Crystal record: Ti2Ta3NbMo10 (Pmmm)

Ti2Ta3NbMo10 was modelled from TiTa2Mo5 (I4/mmm) by replacing 25% of the Ta by Nb in an ordered pattern.

VASP relaxed the cell in r2SCAN, with PBE PAW potentials (Ti_sv, Nb_sv, Mo_sv, Ta_pv), a 450 eV cutoff, Gaussian smearing of 0.1 eV. A copy was also relaxed with PBEsol (GPAW) and the machine-learned potential MACE-MPA-0.

Computing times, on virtual CPUs of a shared Intel Xeon server
Method | k-points | One run
r2SCAN (VASP) | 5×5×5 | not given
PBEsol (GPAW) | 5×5×5 | 6 min on 8 CPUs
MACE-MPA-0 | n/a | under 1 s on 1 CPU
One run is the wall time to compute the 16-atom cell from scratch, at fixed geometry with those k-points, plus any analysis of its bands, orbitals and charges, which differs between methods.

The density of states is a broadened average over interpolated bands, and can be 20% or more from the value at the Fermi level itself. The k-mesh alone can make changes of about 3% in the density of states, so its trend here is hardly resolved.

The crystal is orthorhombic (Pmmm). Its primitive cell in POSCAR format:
Ti2Ta3NbMo10
1.0
4.5035 0 -4.5035
4.5072 0 4.5072
0 -6.3752 0
Ti Mo Nb Ta
2 10 1 3
Direct
0 0 0
0.5 0.5 0.5
0 0 0.5
0.5 0.5 0
0.2503 0.2499 0.7502
0.7497 0.7501 0.2498
0.2503 0.7501 0.7502
0.7497 0.2499 0.2498
0.2503 0.2499 0.2498
0.7497 0.7501 0.7502
0.7497 0.2499 0.7502
0.2503 0.7501 0.2498
0.5 0 0
0 0.5 0.5
0 0.5 0
0.5 0 0.5

At 0 K, MACE-MPA-0 finds no imaginary vibration at the zone centre.

Method | Formation energy (eV/atom) | Volume per atom (Å³) | Bulk modulus (GPa) | Density of states within 0.4 eV of E_F (states/eV per atom)
r2SCAN | −0.130 | 16.18 | n/a | 0.79
PBEsol | −0.135 | 15.80 | n/a | 0.79
MACE-MPA-0 | −0.130 | 16.38 | 247 | n/a

It has no band gap in r2SCAN.